Orthorhombic Ge2SSe from first principles

Ge2SSe was modelled from Sn2SSe (Pmmn; itself made from SnSe by substitution) by replacing Sn by Ge.

Method
Structure relaxed by PBE in the program VASP. Also run on that structure: the hybrid B3PW91 (PySCF). Relaxed separately: the machine-learned potential MACE-MPA-0 and PBEsol (GPAW).

Computing times, on virtual CPUs of a shared server
Method | k-points | One run
PBE (VASP) | 6×4×3 | not given
PBEsol (GPAW) | 6×4×3 | 1.9 min on 2 CPUs
B3PW91 (PySCF) | 3×2×2 | not given
MACE-MPA-0 | n/a | under 1 s on 1 CPU
One run is the wall time to compute the 8-atom cell from scratch, at fixed geometry with those k-points, plus any analysis of its bands, orbitals and charges, which differs between methods.

A machine-learned potential finds that this structure, once disturbed, distorts and gains at least 9 meV per atom. The B3PW91 k-mesh misses a band edge, which was reached by a step of 0.28 eV along the PBE bands. The formation energy's elemental references include the S8 molecule.

Properties
Property | Method and value
Band gap (eV) | B3PW91 gives 1.12
Formation energy (eV/atom) | PBE gives −0.210, MACE-MPA-0 gives −0.207, PBEsol gives −0.271
Volume per atom (Å³) | PBE gives 22.55, MACE-MPA-0 gives 22.33, PBEsol gives 20.13
Highest TO phonon at Γ (cm⁻¹) | PBE gives 247, MACE-MPA-0 gives 227

Local-orbital PBEsol in the program SIESTA disagrees on the band gap, giving 0.00 eV.

Stability
The polar vibrations of monochalcogenides of Ge, Sn or Pb are sensitive to the pseudopotential, the basis and, with a narrow gap or none, the k-mesh. Under one functional, two programs can differ on them by tens of cm⁻¹, and even on whether the cell is stable, so a difference between methods needn't come from the functional. At 0 K, PBE finds it unstable, with imaginary vibration at the zone centre (down to 112i cm⁻¹).

Structure
Orthorhombic, Pmmn (No. 59, origin choice 1), with a = 3.859 Å, b = 5.630 Å, c = 8.303 Å
S 2b (0, 1/2, 0.142)
Se 2b (1/2, 0, 0.360)
Ge 2a (0, 0, 0.663), 2a (0, 0, 0.146)